Relaxed structures: Sr2PbSnO6

In Sr2PbSnO6, every Pb atom was replaced by Hf or Ta. Each began in the structure of Sr2PbSnO6, and the atoms and the lattice relaxed within its symmetry.

Sr2PbSnO6 (Fm-3m), unstable to distortion according to a learned potential, relaxed in PBE (GPAW):
{"group": "Fm-3m", "cell": {"a": 8.374}, "sites": [["O", "24e", 0, 0, 0.2447], ["Pb", "4b", 0, 0, 0.5], ["Sn", "4a", 0, 0, 0], ["Sr", "8c", 0.25, 0.25, 0.25]]}
